Relaxed structures: Zr2TiTe6

In Zr2TiTe6, every Zr atom was replaced by Mo or Hf. Each began in the structure of Zr2TiTe6, and the atoms and the lattice relaxed within its symmetry.

Zr2TiTe6 (C2/m), relaxed in r2SCAN+rVV10 (our DFT code):
{"group": "C2/m", "cell": {"a": 15.061, "b": 3.917, "c": 9.537, "beta": 107.8}, "sites": [["Te", "4i", 0.0206, 0, 0.3015], ["Te", "4i", 0.136, 0.5, 0.0183], ["Te", "4i", 0.1886, 0.5, 0.6446], ["Ti", "2a", 0, 0, 0], ["Zr", "4i", 0.1658, 0.5, 0.3307]]}

Zr2TiTe6 (C2/m), relaxed in BEEF-vdW (VASP):
{"group": "C2/m", "cell": {"a": 15.517, "b": 3.927, "c": 9.725, "beta": 109.5}, "sites": [["Te", "4i", 0.0224, 0, 0.3002], ["Te", "4i", 0.1345, 0.5, 0.0202], ["Te", "4i", 0.1904, 0.5, 0.6432], ["Ti", "2a", 0, 0, 0], ["Zr", "4i", 0.1659, 0.5, 0.3311]]}

Zr2TiTe6 (C2/m), relaxed in rev-vdW-DF2 (CP2K):
{"group": "C2/m", "cell": {"a": 15.149, "b": 3.916, "c": 9.57, "beta": 108.21}, "sites": [["Te", "4i", 0.0201, 0, 0.3029], ["Te", "4i", 0.1371, 0.5, 0.0184], ["Te", "4i", 0.1883, 0.5, 0.6454], ["Ti", "2a", 0, 0, 0], ["Zr", "4i", 0.1658, 0.5, 0.3312]]}

Mo2TiTe6 (C2/m), unstable to distortion according to a learned potential, relaxed in rVV10 (our DFT code):
{"group": "C2/m", "cell": {"a": 14.938, "b": 3.661, "c": 9.463, "beta": 109.76}, "sites": [["Mo", "4i", 0.1937, 0.5, 0.3767], ["Te", "4i", 0.0384, 0, 0.3106], ["Te", "4i", 0.1461, 0.5, 0.045], ["Te", "4i", 0.1765, 0.5, 0.6539], ["Ti", "2a", 0, 0, 0]]}

Mo2TiTe6 (C2/m), unstable to distortion according to a learned potential, relaxed in BEEF-vdW (VASP):
{"group": "C2/m", "cell": {"a": 15.735, "b": 3.613, "c": 9.754, "beta": 115.07}, "sites": [["Mo", "4i", 0.1893, 0.5, 0.3718], ["Te", "4i", 0.0393, 0, 0.3064], ["Te", "4i", 0.1414, 0.5, 0.0445], ["Te", "4i", 0.1847, 0.5, 0.6454], ["Ti", "2a", 0, 0, 0]]}

Mo2TiTe6 (C2/m), unstable to distortion according to a learned potential, relaxed in rev-vdW-DF2 (CP2K):
{"group": "C2/m", "cell": {"a": 15.044, "b": 3.641, "c": 9.474, "beta": 111.09}, "sites": [["Mo", "4i", 0.1933, 0.5, 0.3763], ["Te", "4i", 0.0389, 0, 0.3098], ["Te", "4i", 0.1449, 0.5, 0.0445], ["Te", "4i", 0.1779, 0.5, 0.653], ["Ti", "2a", 0, 0, 0]]}

Hf2TiTe6 (C2/m), relaxed in r2SCAN+rVV10 (our DFT code):
{"group": "C2/m", "cell": {"a": 15.101, "b": 3.907, "c": 9.538, "beta": 108.17}, "sites": [["Hf", "4i", 0.1657, 0.5, 0.3304], ["Te", "4i", 0.0226, 0, 0.3024], ["Te", "4i", 0.1364, 0.5, 0.0206], ["Te", "4i", 0.1904, 0.5, 0.6431], ["Ti", "2a", 0, 0, 0]]}

Hf2TiTe6 (C2/m), relaxed in rVV10 (our DFT code):
{"group": "C2/m", "cell": {"a": 15.104, "b": 3.949, "c": 9.574, "beta": 107.45}, "sites": [["Hf", "4i", 0.1655, 0.5, 0.3301], ["Te", "4i", 0.0209, 0, 0.3041], ["Te", "4i", 0.138, 0.5, 0.0189], ["Te", "4i", 0.189, 0.5, 0.6448], ["Ti", "2a", 0, 0, 0]]}

Hf2TiTe6 (C2/m), relaxed in BEEF-vdW (VASP):
{"group": "C2/m", "cell": {"a": 15.565, "b": 3.923, "c": 9.75, "beta": 109.88}, "sites": [["Hf", "4i", 0.1657, 0.5, 0.3304], ["Te", "4i", 0.0243, 0, 0.3005], ["Te", "4i", 0.1348, 0.5, 0.0228], ["Te", "4i", 0.1922, 0.5, 0.641], ["Ti", "2a", 0, 0, 0]]}

Hf2TiTe6 (C2/m), relaxed in rev-vdW-DF2 (CP2K):
{"group": "C2/m", "cell": {"a": 15.121, "b": 3.915, "c": 9.56, "beta": 108.23}, "sites": [["Hf", "4i", 0.1651, 0.5, 0.3298], ["Te", "4i", 0.0214, 0, 0.3037], ["Te", "4i", 0.1377, 0.5, 0.02], ["Te", "4i", 0.1899, 0.5, 0.6438], ["Ti", "2a", 0, 0, 0]]}

Mo2TiTe6 (C2/m), held on the lattice of Zr2TiTe6, relaxed in r2SCAN+rVV10 (our DFT code):
{"group": "C2/m", "cell": {"a": 15.061, "b": 3.917, "c": 9.535, "beta": 107.8}, "sites": [["Mo", "4i", 0.1981, 0.5, 0.3813], ["Te", "4i", 0.0496, 0, 0.311], ["Te", "4i", 0.1399, 0.5, 0.0565], ["Te", "4i", 0.1812, 0.5, 0.6523], ["Ti", "2a", 0, 0, 0]]}

Mo2TiTe6 (C2/m), held on the lattice of Zr2TiTe6, relaxed in rVV10 (our DFT code):
{"group": "C2/m", "cell": {"a": 15.093, "b": 3.951, "c": 9.58, "beta": 107.36}, "sites": [["Mo", "4i", 0.1983, 0.5, 0.3813], ["Te", "4i", 0.0473, 0, 0.3113], ["Te", "4i", 0.1412, 0.5, 0.0528], ["Te", "4i", 0.1796, 0.5, 0.655], ["Ti", "2a", 0, 0, 0]]}

Mo2TiTe6 (C2/m), held on the lattice of Zr2TiTe6, relaxed in BEEF-vdW (VASP):
{"group": "C2/m", "cell": {"a": 15.518, "b": 3.927, "c": 9.725, "beta": 109.5}, "sites": [["Mo", "4i", 0.1987, 0.5, 0.382], ["Te", "4i", 0.0517, 0, 0.3095], ["Te", "4i", 0.1384, 0.5, 0.0579], ["Te", "4i", 0.1829, 0.5, 0.6503], ["Ti", "2a", 0, 0, 0]]}

Mo2TiTe6 (C2/m), held on the lattice of Zr2TiTe6, relaxed in rev-vdW-DF2 (CP2K):
{"group": "C2/m", "cell": {"a": 15.147, "b": 3.916, "c": 9.569, "beta": 108.2}, "sites": [["Mo", "4i", 0.1985, 0.5, 0.3815], ["Te", "4i", 0.0482, 0, 0.3109], ["Te", "4i", 0.1407, 0.5, 0.0529], ["Te", "4i", 0.1799, 0.5, 0.6545], ["Ti", "2a", 0, 0, 0]]}
